Monoclinic SrSnSb2O8 from first principles

This crystal was built from SrSnP2O8 (C2/m) by replacing P by Sb.

We optimised the atoms and lattice with plane-wave r2SCAN in our DFT code, keeping the symmetry. We then ran G0W0@r2SCAN (VASP) on the result. For comparison we relaxed it with PBEsol (our DFT code).

Computing times, on virtual CPUs of a shared AMD EPYC server
Method | k-points | One run
r2SCAN (our DFT code) | 6×6×3 | 60 s on 1 CPU
PBEsol (our DFT code) | 6×6×3 | 36 s on 1 CPU
r2SCAN+D3(BJ)-ATM (our DFT code) | 6×6×3 | 28 s on 1 CPU
HLE17 (VASP) | 6×6×3 | not given
DSH (VASP) | 3×3×2 | not given
HSE06 (VASP) | 3×3×2 | not given
G0W0@r2SCAN (VASP) | 4×4×2 | not given
QSGW (VASP) | 2×2×1 | not given
G0W0+BSE (VASP) | 6×6×3 | not given
One run is the wall time to compute the 12-atom cell from scratch, at fixed geometry with those k-points, plus any analysis of its bands, orbitals and charges, which differs between methods. One run of DSH (VASP) leaves out the run for its permittivity. The time of a method with +BSE in its name includes its semilocal bands and screening, but not the run whose gap it borrows.

The G0W0@r2SCAN gap is rough, as its basis and k-mesh aren't fully converged. Spin-orbit coupling is left out of the properties listed below, though the crystal holds Sb.

data_SrSnSb2O8
_symmetry_space_group_name_H-M 'C2/m'
_symmetry_Int_Tables_number 12
_cell_length_a 8.127
_cell_length_b 5.934
_cell_length_c 7.595
_cell_angle_alpha 90
_cell_angle_beta 93.55
_cell_angle_gamma 90
loop_
_atom_site_label
_atom_site_fract_x
_atom_site_fract_y
_atom_site_fract_z
O1 0.2478 0 0.515
O2 0.694 0 0.0494
O3 0.0048 0.2301 0.7073
Sb1 0.6189 0 0.2737
Sr1 0 0 0
Sn1 0 0 0.5

Band gap (eV): r2SCAN gives 2.25, G0W0@r2SCAN gives 3.86, PBEsol gives 1.57
Formation energy (eV/atom): r2SCAN gives −1.760, PBEsol gives −1.632
Volume per atom (Å³): r2SCAN gives 15.23, PBEsol gives 15.07
Bulk modulus (GPa): PBEsol gives 40

In r2SCAN the gap is indirect; the valence edge is mainly O p. QSGW tends to overestimate gaps. The self-consistent QSGW in the program VASP gives a band gap of 5.05 eV. The hybrid DSH in the program VASP disagrees on the band gap, giving 5.03 eV. The machine-learned potential SevenNet-l3i5 disagrees on the volume per atom, giving 16.44 Å³. Excitons were added by the Bethe-Salpeter equation (G0W0+BSE, in VASP), on r2SCAN bands moved rigidly to the gap of G0W0@r2SCAN. In tests, such excitons' binding energies lay 10 to 90% above those of published calculations. The ions are held still. In a polar crystal their screening weakens the real binding, at times severalfold if it is well under 1 eV. The equation's k-mesh and limited bands can put its refractive index 5% off, or 10% near the absorption edge. Too narrow a borrowed gap puts the excitons too low by as much, and an index too high. In G0W0+BSE, the lowest direct exciton's binding energy is 0.71 eV, the lowest bright exciton's energy is 3.29 eV and the mean refractive index at 589 nm is 1.92. The binding energy counts from the smallest direct gap, and that exciton is bright.

At 0 K, r2SCAN finds it unstable, with imaginary vibration at the zone centre (down to 48i cm⁻¹).